Relaxed structures: In3Se2S

In a sheet of In3Se2S, a fraction x of the Se atoms was replaced by Te. Every composition used one cell of 12 atoms with 4 of these sites, and the atoms and the in-plane lattice relaxed.

A sheet of In3Se2S, relaxed in PBE (VASP):
12
Lattice="10.6525 -0.0003 0 -0.7625 3.9581 0 0 0 18.4086" pbc="T T F"
Se 0.007 0.001 6.466
S 3.079 2.646 6.65
S 6.824 1.315 6.654
In 2.323 0.448 7.76
In 9.101 1.753 7.762
In 5.334 3.08 7.788
In 2.299 0.443 10.586
In 9.133 1.759 10.586
In 5.34 3.081 10.613
Se 0.011 0.002 11.884
Se 6.862 1.322 11.918
Se 3.047 2.64 11.903

A sheet of In6TeSe3S2, relaxed in PBE (VASP):
12
Lattice="10.7619 -0.0065 0 -0.7726 4.0107 0 0 0 18.5053" pbc="T T F"
Te 0.004 0.001 6.314
S 3.158 2.688 6.75
S 6.839 1.318 6.767
In 2.4 0.462 7.822
In 9.129 1.759 7.833
In 5.389 3.118 7.905
In 2.338 0.45 10.651
In 9.215 1.775 10.656
In 5.4 3.12 10.727
Se 0.016 0.003 11.91
Se 6.941 1.337 12.003
Se 3.069 2.671 11.965

A sheet of In3TeSeS, relaxed in PBE (VASP):
12
Lattice="10.8806 -0.0101 0 -0.7825 4.0618 0 0 0 18.5558" pbc="T T F"
Te 10.092 4.05 6.345
S 6.915 1.332 6.825
S 3.2 2.723 6.753
In 2.44 0.47 7.798
In 9.233 1.779 7.851
In 5.435 3.153 7.923
In 2.37 0.457 10.623
In 9.364 1.804 10.674
In 5.403 3.147 10.746
Se 0.064 0.012 11.887
Se 3.051 2.694 11.937
Te 7.017 1.352 12.247

A sheet of In6Te3SeS2, relaxed in PBE (VASP):
12
Lattice="11.0106 -0.011 0 -0.7921 4.1118 0 0 0 18.6063" pbc="T T F"
Te 0.002 0 6.352
S 3.243 2.757 6.814
S 6.983 1.345 6.855
In 2.464 0.475 7.813
In 9.335 1.798 7.817
In 5.506 3.193 7.951
In 2.347 0.452 10.636
In 9.475 1.825 10.634
In 5.525 3.197 10.78
Se 0.014 0.003 11.844
Te 7.161 1.38 12.238
Te 3.081 2.726 12.18

A sheet of In3Te2S, relaxed in PBE (VASP):
12
Lattice="11.1722 -0.0055 0 -0.8016 4.1611 0 0 0 18.6568" pbc="T T F"
Te 0.002 0 6.422
S 3.283 2.79 6.842
S 7.09 1.366 6.857
In 2.514 0.484 7.835
In 9.449 1.82 7.836
In 5.588 3.234 7.917
In 2.44 0.47 10.662
In 9.554 1.841 10.654
In 5.616 3.24 10.744
Te 0.019 0.004 12.083
Te 7.208 1.389 12.208
Te 3.191 2.772 12.161
